Crystal record: BaAgV2F11 (I4/m)

The starting structure is that of LiBaZr2F11 (I4/m), with Zr replaced by V, and Li replaced by Ag.

Method
VASP relaxed the atoms and the lattice in PBE+U, with PBE PAW potentials (F, V_pv, Ag, Ba_sv_GW), a 520 eV cutoff, Gaussian smearing of 0.05 eV, U = 3.25 eV on V d and 4×4×4 k-points along the computed cell's own vectors. r2SCAN was run once at that geometry, with no U, from the same starting spins. The spins are collinear and spin–orbit coupling is left out, so no moment has an orbital part. An atom's moment is the part within a sphere round it, so the atoms' moments needn't add up to the cell's. In a test, such moments on V to Ni lay typically 0.2 to 0.4 μB from measured ordered moments. In a test, a search of spin orders like the one below ended with antiparallel spins for three in four known antiferromagnets, and with parallel ones for seven in eight ferromagnets.

Computing times, on virtual CPUs of a shared server
Method | k-points | Work | Runs | Total CPU time
PBE+U (VASP) | 4×4×4 | 1 cell of 30 atoms, relaxed | 5 | 9.4 h
r2SCAN (VASP) | 4×4×4 | 1 cell of 30 atoms, fixed geometry | 1 | 4.5 h
A total includes any relaxation, mostly from another method's geometry, and further runs for band edges, spin states, other properties or references, whose cells and meshes can differ.

A machine-learned potential finds that the relaxed structure, once disturbed, distorts and gains about 62 meV per atom or more. The PBE+U formation energy is against the pure elements, each relaxed by the same method but with no U on V. It includes the fitted corrections of Wang et al. (2021) that the Materials Project uses: −0.462 eV for each F and −1.700 eV for each V. In a test on known compounds, such values lay typically 0.05 eV per atom from measured enthalpies, and over 0.18 in one case of ten. It doesn't show whether the crystal is stable against other compounds.

Structure
The crystal is tetragonal (I4/m). Its 30-atom cell in fractional coordinates:
a, b, c = 8.194, 8.194, 8.194 Å; α, β, γ = 120.6°, 120.6°, 88.96°
F 0.8053 0.532 0.1423
F 0.8103 0.8726 0.6829
F 0.0064 0.8356 0.5445
F 0.1644 0.7089 0.1707
F 0.532 0.3897 0.7266
F 0.6631 0.8053 0.2734
F 0.4619 0.0064 0.1707
F 0.6103 0.3369 0.1423
F 0.5381 0.9936 0.8293
F 0.1274 0.8103 0.9377
F 0.5 0 0.5
F 0.8726 0.1897 0.0623
F 0.9936 0.1644 0.4555
F 0.468 0.6103 0.2734
F 0.3897 0.6631 0.8577
F 0.1947 0.468 0.8577
F 0.3369 0.1947 0.7266
F 0.8356 0.2911 0.8293
F 0 0.5 0.5
F 0.7089 0.5381 0.5445
F 0.1897 0.1274 0.3171
F 0.2911 0.4619 0.4555
V 0.6371 0.2292 0.8664
V 0.7708 0.6371 0.4079
V 0.3629 0.7708 0.1336
V 0.2292 0.3629 0.5921
Ag 0.75 0.25 0.5
Ag 0.25 0.75 0.5
Ba 0.1792 0.1792 0
Ba 0.8208 0.8208 0

Spin moments in μB, in the same order of atoms:
PBE+U: −0.02 0.00 −0.02 −0.02 −0.02 −0.02 −0.02 −0.02 −0.02 0.00 −0.01 0.00 −0.02 −0.02 −0.02 −0.02 −0.02 −0.02 −0.01 −0.02 0.00 −0.02 1.07 1.07 1.07 1.07 −0.04 −0.04 0.00 0.00
r2SCAN: −0.02 0.00 −0.03 −0.03 −0.02 −0.02 −0.03 −0.02 −0.03 0.00 0.00 0.00 −0.03 −0.02 −0.02 −0.02 −0.02 −0.03 0.00 −0.03 0.00 −0.03 1.06 1.06 1.06 1.06 −0.06 −0.06 0.00 0.00

Results
Net spin moment of the 30-atom cell: PBE+U gives 4.00 μB, r2SCAN gives 3.98 μB
Formation energy: PBE+U gives −2.928 eV/atom
Volume: PBE+U gives 12.85 Å³ per atom

In PBE+U the state given has parallel spins, and a gap at the computed k-points. Its spins started with sizes of 3 μB on V. The crystal was first relaxed from a start with parallel spins, and two other patterns of signs were then tried at that geometry. The first state is the one given. The nearest other had antiparallel spins that cancel, and lay within 1 meV per atom of V of it, above or below. So small a difference leaves the true order open. The relaxation kept the symmetry of the atoms and their starting spins. Any distortions of under 0.02 Å were then averaged out.